Ti6CrMn2Ir3 (Cmmm)

This crystal was built from Ti6CrCo5 (Cmmm) by replacing Co by Mn, then replacing 60% of the Mn by Ir in an ordered pattern.

Method
r2SCAN: meta-GGA DFT (our DFT code), gave the structure
HSE06: hybrid DFT (our DFT code), relaxed for itself
PBEsol: plane-wave DFT (our DFT code), relaxed for itself
PET-OMat-S: machine-learned potential, relaxed for itself

Computing times, on virtual CPUs of a shared AMD EPYC server
Method | k-points | One run
r2SCAN (our DFT code) | 9×9×6 | 2.8 min on 1 CPU
r2SCAN (VASP) | 9×9×6 | not given
PBEsol (our DFT code) | 9×9×6 | 96 s on 1 CPU
r2SCAN (our DFT code, second run) | 9×9×6 | 99 s on 1 CPU
HSEsol (our DFT code) | 9×9×6 | 89 s on 16 CPUs
HSE06 (our DFT code) | 9×9×6 | 68 s on 16 CPUs
PET-OMat-S | n/a | under 1 s on 1 CPU
One run is the wall time to compute the 12-atom cell from scratch, at fixed geometry with those k-points, plus any analysis of its bands, orbitals and charges, which differs between methods.

The properties listed below are for a state with no moment on Cr or Mn. The formation energy's elemental references include antiferromagnetic fcc Mn. HSE06 tends to make a metal's bands too wide and its moments too large, so a GGA is often nearer to measurement. The density of states is a broadened average over interpolated bands, and can be 20% or more from the value at the Fermi level itself.

Properties
Property | r2SCAN | HSE06 | PBEsol | PET-OMat-S
Formation energy (eV/atom) | −0.648 | −0.497 | −0.663 | −0.666
Volume per atom (Å³) | 14.00 | 13.89 | 13.70 | 14.22
Bulk modulus (GPa) | n/a | n/a | n/a | 199
Density of states within 0.4 eV of E_F (states/eV per atom) | 0.54 | 0.32 | 0.59 | n/a

It has no band gap in r2SCAN. It has none in HSEsol or HSE06 either.

Stability
At 0 K, PET-OMat-S finds no imaginary vibration at the zone centre. Its r2SCAN energy of mixing from Ti6CrMn5 and Ti6CrIr5 in the Cmmm structure is −106 meV/atom.

Structure
The crystal is orthorhombic (Cmmm). Its primitive cell in POSCAR format:
Ti6CrMn2Ir3
1.0
2.1381 -6.4673 0
2.1381 6.4673 0
0 0 6.0748
Ti Cr Ir Mn
6 1 3 2
Direct
0 0 0.2479
0 0 0.7521
0.6676 0.3324 0.2589
0.3324 0.6676 0.7411
0.3324 0.6676 0.2589
0.6676 0.3324 0.7411
0.5 0.5 0
0.5 0.5 0.5
0.8334 0.1666 0
0.1666 0.8334 0
0.8327 0.1673 0.5
0.1673 0.8327 0.5